Computed properties of TiSn3S2Se6 (P3m1)

TiSn3S2Se6 was built from HfSn3S2Se6 (P3m1; itself made from SnSe2 by substitution) by replacing Hf by Ti.

How was it computed?
We optimised the atoms and lattice with plane-wave PBE+D3(BJ) in VASP, keeping the symmetry. We then ran r2SCAN (VASP) and LDA (GPAW) on the result.

Computing times, on virtual CPUs of a shared server
Method | k-points | One run
PBE+D3(BJ) (VASP) | 9×9×1 | not given
LDA (GPAW) | 9×9×1 | 3.4 min on 2 CPUs
r2SCAN (VASP) | 9×9×1 | not given
One run is the wall time to compute the 12-atom cell from scratch, at fixed geometry with those k-points, plus any analysis of its bands, orbitals and charges, which differs between methods.

The formation energy's elemental references include the S8 molecule.

Where are the atoms?
The crystal is trigonal (P3m1). Its primitive cell in POSCAR format:
TiSn3S2Se6
1.0
-3.7278 0 0
1.8639 -3.2283 0
0 0 23.6909
S Se Sn Ti
2 6 3 1
Direct
0.3333 0.6667 0.6761
0.3333 0.6667 0.4472
0.6667 0.3333 0.8066
0.3333 0.6667 0.9297
0.6667 0.3333 0.5617
0.6667 0.3333 0.3277
0.6667 0.3333 0.0675
0.3333 0.6667 0.1901
0 0 0.9986
0 0 0.738
0 0 0.259
0 0 0.4979

Ti has 3 S at 2.47 and 3 Se at 2.63 Å.

What does the calculation predict?
Property | Method and value
Band gap (eV) | PBE+D3(BJ) gives 0.20, r2SCAN gives 0.41, LDA gives 0.11
Formation energy (eV/atom) | PBE+D3(BJ) gives −0.571
Volume per atom (Å³) | PBE+D3(BJ) gives 23.76